Relaxed structures: Pd2AuCuSn4

The Cu and Au atoms of Pd2AuCuSn4 were arranged in different patterns on the sites that they share. All patterns used one cell of 24 atoms with 6 of these sites, and the atoms and the lattice relaxed.

Pd2AuCuSn4 (P-3m1), relaxed in PBEsol:
{"group": "P-3m1", "cell": {"a": 4.117, "c": 10.869}, "sites": [["Au", "1b", 0, 0, 0.5], ["Cu", "1a", 0, 0, 0], ["Pd", "2c", 0, 0, 0.2406], ["Sn", "2d", "1/3", "2/3", 0.1157], ["Sn", "2d", "1/3", "2/3", 0.6387]]}

Pd2AuCuSn4 (P-3m1), relaxed in r2SCAN+SOC:
{"group": "P-3m1", "cell": {"a": 4.132, "c": 10.955}, "sites": [["Au", "1b", 0, 0, 0.5], ["Cu", "1a", 0, 0, 0], ["Pd", "2c", 0, 0, 0.2409], ["Sn", "2d", "1/3", "2/3", 0.1155], ["Sn", "2d", "1/3", "2/3", 0.6377]]}

Pd2AuCuSn4 (P-31m), relaxed in PBEsol:
{"group": "P-31m", "cell": {"a": 7.148, "c": 10.855}, "sites": [["Au", "1a", 0, 0, 0], ["Au", "2d", "1/3", "2/3", 0.5], ["Cu", "1b", 0, 0, 0.5], ["Cu", "2c", "1/3", "2/3", 0], ["Pd", "2e", 0, 0, 0.2537], ["Pd", "4h", "1/3", "2/3", 0.2436], ["Sn", "6k", 0, 0.3277, 0.3686], ["Sn", "6k", 0, 0.3417, 0.8774]]}

Pd2AuCuSn4 (P-31m), relaxed in r2SCAN+SOC:
{"group": "P-31m", "cell": {"a": 7.173, "c": 10.945}, "sites": [["Au", "1a", 0, 0, 0], ["Au", "2d", "1/3", "2/3", 0.5], ["Cu", "1b", 0, 0, 0.5], ["Cu", "2c", "1/3", "2/3", 0], ["Pd", "2e", 0, 0, 0.2544], ["Pd", "4h", "1/3", "2/3", 0.2435], ["Sn", "6k", 0, 0.3282, 0.3691], ["Sn", "6k", 0, 0.3416, 0.8779]]}

Pd2AuCuSn4 (P312), relaxed in PBEsol:
{"group": "P312", "cell": {"a": 7.141, "c": 10.871}, "sites": [["Au", "1c", "1/3", "2/3", 0], ["Au", "1d", "1/3", "2/3", 0.5], ["Au", "1f", "2/3", "1/3", 0.5], ["Cu", "1a", 0, 0, 0], ["Cu", "1b", 0, 0, 0.5], ["Cu", "1e", "2/3", "1/3", 0], ["Pd", "2g", 0, 0, 0.2479], ["Pd", "2h", "1/3", "2/3", 0.2491], ["Pd", "2i", "2/3", "1/3", 0.2436], ["Sn", "6l", 0.3264, 0.0007, 0.3689], ["Sn", "6l", 0.3325, 0.0087, 0.8773]]}

Pd2AuCuSn4 (P312), relaxed in r2SCAN+SOC:
{"group": "P312", "cell": {"a": 7.168, "c": 10.955}, "sites": [["Au", "1c", "1/3", "2/3", 0], ["Au", "1d", "1/3", "2/3", 0.5], ["Au", "1f", "2/3", "1/3", 0.5], ["Cu", "1a", 0, 0, 0], ["Cu", "1b", 0, 0, 0.5], ["Cu", "1e", "2/3", "1/3", 0], ["Pd", "2g", 0, 0, 0.2483], ["Pd", "2h", "1/3", "2/3", 0.2493], ["Pd", "2i", "2/3", "1/3", 0.2434], ["Sn", "6l", 0.3269, 0.0008, 0.3693], ["Sn", "6l", 0.3323, 0.0086, 0.8777]]}
